Relaxed structures: Ta2Ni

In Ta2Ni, every Ni atom was replaced by Be, Si or Co. Each began in the structure of Ta2Ni, and the atoms and the lattice relaxed within its symmetry.

Ta2Ni (I4/mcm), relaxed in PBEsol (VASP):
{"group": "I4/mcm", "cell": {"a": 6.162, "c": 4.807}, "sites": [["Ni", "4a", 0, 0, 0.25], ["Ta", "8h", 0.1587, 0.3413, 0]]}

Ta2Be (I4/mcm), relaxed in PBEsol (VASP):
{"group": "I4/mcm", "cell": {"a": 5.991, "c": 4.837}, "sites": [["Be", "4a", 0, 0, 0.25], ["Ta", "8h", 0.1604, 0.3396, 0]]}

Ta2Co (I4/mcm), relaxed in PBEsol (VASP):
{"group": "I4/mcm", "cell": {"a": 6.059, "c": 4.92}, "sites": [["Co", "4a", 0, 0, 0.25], ["Ta", "8h", 0.161, 0.339, 0]]}

Ta2Be (I4/mcm), held on the lattice of Ta2Ni, relaxed in PBEsol (VASP):
{"group": "I4/mcm", "cell": {"a": 6.162, "c": 4.806}, "sites": [["Be", "4a", 0, 0, 0.25], ["Ta", "8h", 0.1602, 0.3398, 0]]}
